Monoclinic CoPtPdNi from first principles

CoPtPdNi was built from FePtPdNi (P2/m; itself made from NiFe by substitution) by replacing Fe by Co.

How was it computed?
We optimised the atoms and lattice with plane-wave r2SCAN in VASP, keeping the symmetry. For comparison we relaxed it with PBEsol (VASP) and the machine-learned potential MACE-MPA-0.

Computing times, on virtual CPUs of a shared Intel Xeon server
Method | k-points | One run
r2SCAN (VASP) | 8×13×8 | 4 min on 12 CPUs
PBEsol (VASP) | 8×13×8 | 2.5 min on 2 CPUs
r2SCAN+rVV10 (VASP) | 8×13×8 | 14 min on 2 CPUs
MACE-MPA-0 | n/a | under 1 s on 1 CPU
One run is the wall time to compute the 4-atom cell from scratch, at fixed geometry with those k-points, plus any analysis of its bands, orbitals and charges, which differs between methods.

r2SCAN tends to overstate a metal's moments. The Fermi velocity is from interpolated bands, which at times puts it 10 to 20% too low. The density of states is a broadened average over interpolated bands, and can be 20% or more from the value at the Fermi level itself. Bulk CoPtPdNi was computed with parallel spins. At its relaxed geometry under PBEsol, the lower of two antiparallel starts ends about 55 meV per magnetic atom higher, and no other order was tried.

Where are the atoms?
Monoclinic, P2/m (No. 10), with a = 4.532 Å, b = 2.685 Å, c = 4.689 Å, β = 111.3°
Co 1a (0, 0, 0)
Ni 1f (0, 1/2, 1/2)
Pd 1e (1/2, 1/2, 0)
Pt 1g (1/2, 0, 1/2)

What does the calculation predict?
Property | Method and value
Formation energy (eV/atom) | r2SCAN gives −0.026, PBEsol gives 0.029, MACE-MPA-0 gives 0.022
Spin moment per atom (μB) | r2SCAN gives 0.86, PBEsol gives 0.81
Volume per atom (Å³) | r2SCAN gives 13.28, PBEsol gives 12.89, MACE-MPA-0 gives 13.59
Bulk modulus (GPa) | MACE-MPA-0 gives 201
Density of states at E_F (states/eV per atom) | r2SCAN gives 0.79, PBEsol gives 1.33
Mean Fermi velocity (10⁵ m/s) | r2SCAN gives 3.7, PBEsol gives 2.7

It has no band gap in r2SCAN.

What is known of its stability?
At 0 K, MACE-MPA-0 finds it unstable, with imaginary vibration in a supercell of 64 atoms (down to 60i cm⁻¹).